Relaxed structures: CsBr3

In CsBr3, one Br atom in 24 (2-fold site) was replaced by S or Se. All runs used one cell of 32 atoms, in which the atoms and the lattice relaxed.

CsBr3 (R-3m), relaxed in r2SCAN (our DFT code):
{"group": "R-3m", "cell": {"a": 6.513, "c": 12.467}, "sites": [["Br", "3b", 0, 0, 0.5], ["Br", "6c", 0, 0, 0.2944], ["Cs", "3a", 0, 0, 0]]}

CsBr3 (R-3m), relaxed in r2SCAN+rVV10 (our DFT code):
{"group": "R-3m", "cell": {"a": 6.37, "c": 12.279}, "sites": [["Br", "3b", 0, 0, 0.5], ["Br", "6c", 0, 0, 0.2917], ["Cs", "3a", 0, 0, 0]]}

CsBr3 (R-3m), relaxed in PBE0-1/3 (VASP):
{"group": "R-3m", "cell": {"a": 6.573, "c": 12.449}, "sites": [["Br", "3b", 0, 0, 0.5], ["Br", "6c", 0, 0, 0.2974], ["Cs", "3a", 0, 0, 0]]}

CsBr3 (R-3m), relaxed in HSE06 (VASP):
{"group": "R-3m", "cell": {"a": 6.637, "c": 12.549}, "sites": [["Br", "3b", 0, 0, 0.5], ["Br", "6c", 0, 0, 0.2979], ["Cs", "3a", 0, 0, 0]]}

CsBr3 (R-3m), relaxed in PBEsol+D3 (SIESTA):
{"group": "R-3m", "cell": {"a": 6.156, "c": 12.135}, "sites": [["Br", "3b", 0, 0, 0.5], ["Br", "6c", 0, 0, 0.2888], ["Cs", "3a", 0, 0, 0]]}

S substituting for Br (2-fold site) in CsBr3 (R-3m), 1 in 24, spin-polarized, relaxed in r2SCAN (our DFT code):
{"group": "R-3m", "cell": {"a": 13.031, "c": 24.805}, "sites": [["Br", "3b", 0, 0, 0.5], ["Br", "6c", 0, 0, 0.0986], ["Br", "6c", 0, 0, 0.3966], ["Br", "9d", 0, 0.5, 0.5], ["Br", "9e", 0, 0.5, 0], ["Br", "18h", 0.0003, 0.5001, 0.1033], ["Br", "18h", 0.0013, 0.5007, 0.3967], ["Cs", "6c", 0, 0, 0.248], ["Cs", "18h", 0.0002, 0.5001, 0.2505], ["S", "3a", 0, 0, 0]]}

S substituting for Br (2-fold site) in CsBr3 (R-3m), 1 in 24, spin-polarized, relaxed in PBEsol (our DFT code):
{"group": "R-3m", "cell": {"a": 12.759, "c": 24.489}, "sites": [["Br", "3b", 0, 0, 0.5], ["Br", "6c", 0, 0, 0.0991], ["Br", "6c", 0, 0, 0.3962], ["Br", "9d", 0, 0.5, 0.5], ["Br", "9e", 0, 0.5, 0], ["Br", "18h", 0.0005, 0.5003, 0.1037], ["Br", "18h", 0.0017, 0.5009, 0.3963], ["Cs", "6c", 0, 0, 0.248], ["Cs", "18h", 0.0003, 0.5002, 0.2508], ["S", "3a", 0, 0, 0]]}

S substituting for Br (2-fold site) in CsBr3 (R-3m), 1 in 24, spin-polarized, relaxed in r2SCAN+rVV10 (our DFT code):
{"group": "R-3m", "cell": {"a": 12.735, "c": 24.444}, "sites": [["Br", "3b", 0, 0, 0.5], ["Br", "6c", 0, 0, 0.1001], ["Br", "6c", 0, 0, 0.3953], ["Br", "9d", 0, 0.5, 0.5], ["Br", "9e", 0, 0.5, 0], ["Br", "18h", 0.0007, 0.5003, 0.1046], ["Br", "18h", 0.0016, 0.5008, 0.3955], ["Cs", "6c", 0, 0, 0.2481], ["Cs", "18h", 0.0001, 0.5, 0.2504], ["S", "3a", 0, 0, 0]]}

S substituting for Br (2-fold site) in CsBr3 (R-3m), 1 in 24, spin-polarized, relaxed in PBE0-1/3 (VASP):
{"group": "R-3m", "cell": {"a": 13.159, "c": 24.795}, "sites": [["Br", "3b", 0, 0, 0.5], ["Br", "6c", 0, 0, 0.0975], ["Br", "6c", 0, 0, 0.3982], ["Br", "9d", 0, 0.5, 0.5], ["Br", "9e", 0, 0.5, 0], ["Br", "18h", 0.0004, 0.5002, 0.1017], ["Br", "18h", 0.0015, 0.5008, 0.3983], ["Cs", "6c", 0, 0, 0.2477], ["Cs", "18h", 0.0009, 0.5005, 0.2503], ["S", "3a", 0, 0, 0]]}

S substituting for Br (2-fold site) in CsBr3 (R-3m), 1 in 24, spin-polarized, relaxed in HSE06 (VASP):
{"group": "R-3m", "cell": {"a": 13.277, "c": 24.979}, "sites": [["Br", "3b", 0, 0, 0.5], ["Br", "6c", 0, 0, 0.0971], ["Br", "6c", 0, 0, 0.3984], ["Br", "9d", 0, 0.5, 0.5], ["Br", "9e", 0, 0.5, 0], ["Br", "18h", 0.0004, 0.5002, 0.1015], ["Br", "18h", 0.0013, 0.5007, 0.3985], ["Cs", "6c", 0, 0, 0.2477], ["Cs", "18h", 0.0009, 0.5004, 0.2504], ["S", "3a", 0, 0, 0]]}

S substituting for Br (2-fold site) in CsBr3 (R-3m), 1 in 24, spin-polarized, relaxed in PBEsol+D3 (SIESTA):
{"group": "R-3m", "cell": {"a": 12.308, "c": 24.139}, "sites": [["Br", "3b", 0, 0, 0.5], ["Br", "6c", 0, 0, 0.1015], ["Br", "6c", 0, 0, 0.3938], ["Br", "9d", 0, 0.5, 0.5], ["Br", "9e", 0, 0.5, 0], ["Br", "18h", 0.0007, 0.5004, 0.1061], ["Br", "18h", 0.0014, 0.5007, 0.3939], ["Cs", "6c", 0, 0, 0.2479], ["Cs", "18h", 0, 0.5, 0.2505], ["S", "3a", 0, 0, 0]]}

Se substituting for Br (2-fold site) in CsBr3 (R-3m), 1 in 24, spin-polarized, relaxed in r2SCAN (our DFT code):
{"group": "R-3m", "cell": {"a": 13.031, "c": 24.883}, "sites": [["Br", "3b", 0, 0, 0.5], ["Br", "6c", 0, 0, 0.1027], ["Br", "6c", 0, 0, 0.397], ["Br", "9d", 0, 0.5, 0.5], ["Br", "9e", 0, 0.5, 0], ["Br", "18h", 0.0001, 0.5001, 0.103], ["Br", "18h", 0.0006, 0.5003, 0.397], ["Cs", "6c", 0, 0, 0.2495], ["Cs", "18h", 0.0002, 0.5001, 0.2501], ["Se", "3a", 0, 0, 0]]}

Se substituting for Br (2-fold site) in CsBr3 (R-3m), 1 in 24, spin-polarized, relaxed in PBEsol (our DFT code):
{"group": "R-3m", "cell": {"a": 12.756, "c": 24.548}, "sites": [["Br", "3b", 0, 0, 0.5], ["Br", "6c", 0, 0, 0.1034], ["Br", "6c", 0, 0, 0.3965], ["Br", "9d", 0, 0.5, 0.5], ["Br", "9e", 0, 0.5, 0], ["Br", "18h", 0.0001, 0.5, 0.3965], ["Br", "18h", 0.0001, 0.5001, 0.1035], ["Cs", "6c", 0, 0, 0.2495], ["Cs", "18h", 0, 0.5, 0.2502], ["Se", "3a", 0, 0, 0]]}

Se substituting for Br (2-fold site) in CsBr3 (R-3m), 1 in 24, spin-polarized, relaxed in r2SCAN+rVV10 (our DFT code):
{"group": "R-3m", "cell": {"a": 12.736, "c": 24.512}, "sites": [["Br", "3b", 0, 0, 0.5], ["Br", "6c", 0, 0, 0.1042], ["Br", "6c", 0, 0, 0.3957], ["Br", "9d", 0, 0.5, 0.5], ["Br", "9e", 0, 0.5, 0], ["Br", "18h", 0.0001, 0.5001, 0.1043], ["Br", "18h", 0.0005, 0.5003, 0.3957], ["Cs", "6c", 0, 0, 0.2498], ["Cs", "18h", 0.0001, 0.5, 0.25], ["Se", "3a", 0, 0, 0]]}

Se substituting for Br (2-fold site) in CsBr3 (R-3m), 1 in 24, spin-polarized, relaxed in PBE0-1/3 (VASP):
{"group": "R-3m", "cell": {"a": 13.164, "c": 24.855}, "sites": [["Br", "3b", 0, 0, 0.5], ["Br", "6c", 0, 0, 0.1017], ["Br", "6c", 0, 0, 0.3985], ["Br", "9d", 0, 0.5, 0.5], ["Br", "9e", 0, 0.5, 0], ["Br", "18h", 0.0002, 0.5001, 0.1015], ["Br", "18h", 0.0003, 0.5002, 0.3985], ["Cs", "6c", 0, 0, 0.2493], ["Cs", "18h", 0.0007, 0.5003, 0.25], ["Se", "3a", 0, 0, 0]]}

Se substituting for Br (2-fold site) in CsBr3 (R-3m), 1 in 24, spin-polarized, relaxed in HSE06 (VASP):
{"group": "R-3m", "cell": {"a": 13.284, "c": 25.052}, "sites": [["Br", "3b", 0, 0, 0.5], ["Br", "6c", 0, 0, 0.1013], ["Br", "6c", 0, 0, 0.3987], ["Br", "9d", 0, 0.5, 0.5], ["Br", "9e", 0, 0.5, 0], ["Br", "18h", 0.0001, 0.5001, 0.1012], ["Br", "18h", 0.0004, 0.5002, 0.3988], ["Cs", "6c", 0, 0, 0.2491], ["Cs", "18h", 0.0008, 0.5004, 0.2499], ["Se", "3a", 0, 0, 0]]}

Se substituting for Br (2-fold site) in CsBr3 (R-3m), 1 in 24, spin-polarized, relaxed in PBEsol+D3 (SIESTA):
{"group": "R-3m", "cell": {"a": 12.31, "c": 24.227}, "sites": [["Br", "3b", 0, 0, 0.5], ["Br", "6c", 0, 0, 0.106], ["Br", "6c", 0, 0, 0.3943], ["Br", "9d", 0, 0.5, 0.5], ["Br", "9e", 0, 0.5, 0], ["Br", "18h", 0.0002, 0.5001, 0.8943], ["Br", "18h", 0.0007, 0.5003, 0.6058], ["Cs", "6c", 0, 0, 0.2497], ["Cs", "18h", 0.0005, 0.5002, 0.2497], ["Se", "3a", 0, 0, 0]]}
